Ga4Se3S5 (P1)

Ga4Se3S5 was modelled from GaSe2 (P1) by replacing 62.5% of the Se by S in an ordered pattern.

We optimised the atoms and lattice with plane-wave r2SCAN in our DFT code. We then ran the hybrid DD-r2SCANH (our DFT code) on the result. For comparison we relaxed it with PBEsol (our DFT code) and the machine-learned potential PET-OMAD-S.

Computing times, on virtual CPUs of a shared AMD EPYC server
Method | k-points | One run
r2SCAN (our DFT code) | 4×4×4 | 2.4 min on 1 CPU
r2SCAN (GPAW) | 4×4×4 | not given
PBEsol (our DFT code) | 4×4×4 | 74 s on 1 CPU
GLLB-SC (GPAW) | 4×4×4 | not given
MS0 (VASP) | 4×4×4 | not given
DD-r2SCANH (our DFT code) | 2×2×2 | 60 s on 1 CPU
PET-OMAD-S | n/a | under 1 s on 1 CPU
One run is the wall time to compute the 12-atom cell from scratch, at fixed geometry with those k-points, plus any analysis of its bands, orbitals and charges, which differs between methods. One run of DD-r2SCANH (our DFT code) leaves out the run for its permittivity.

The formation energy's elemental references include the S8 molecule. DD-r2SCANH is a dielectric-dependent global hybrid on r2SCAN, whose share of exact exchange is 1/ε∞. By the cell's electronic permittivity in r2SCAN, 1/ε∞ is 16.0%.

The crystal is triclinic (P1). Its primitive cell in extended XYZ format, in Å:
12
Lattice="-2.5597 5.9768 -0.0044 -0.2236 -3.447 6.4623 4.9392 5.9961 -0.0515" pbc="T T T"
Ga 0.012 0.003 0.039
Ga 1.148 6.016 -0.008
Ga 2.589 5.375 4.78
Ga -1.15 5.324 4.742
S 2.406 7.587 4.481
S 2.619 4.267 2.791
S -0.695 5.926 1.458
S -0.429 -1.153 6.123
S 0.727 4.865 6.118
Se 1.211 1.661 4.34
Se -1.128 4.085 2.671
Se 3.052 6.08 1.566

Property | r2SCAN | DD-r2SCANH | PBEsol | PET-OMAD-S
Band gap (eV) | 1.26 | 2.22 | 0.92 | n/a
Formation energy (eV/atom) | −0.560 | n/a | −0.453 | −0.456
Volume per atom (Å³) | 24.11 | n/a | 22.46 | 22.45
Bulk modulus (GPa) | n/a | n/a | 25 | 26
Harmonic-mean electron mass (m_e) | 0.313 | n/a | 0.240 | n/a
Harmonic-mean hole mass (m_e) | 1.27 | n/a | 1.76 | n/a
Shear modulus (GPa) | n/a | n/a | 17 | 18

In r2SCAN the valence edge is mainly Se p and S p. The hybrid HSE06 in our DFT code has no result, as it relaxes the crystal to another structure.

At 0 K, r2SCAN finds no imaginary vibration at the zone centre.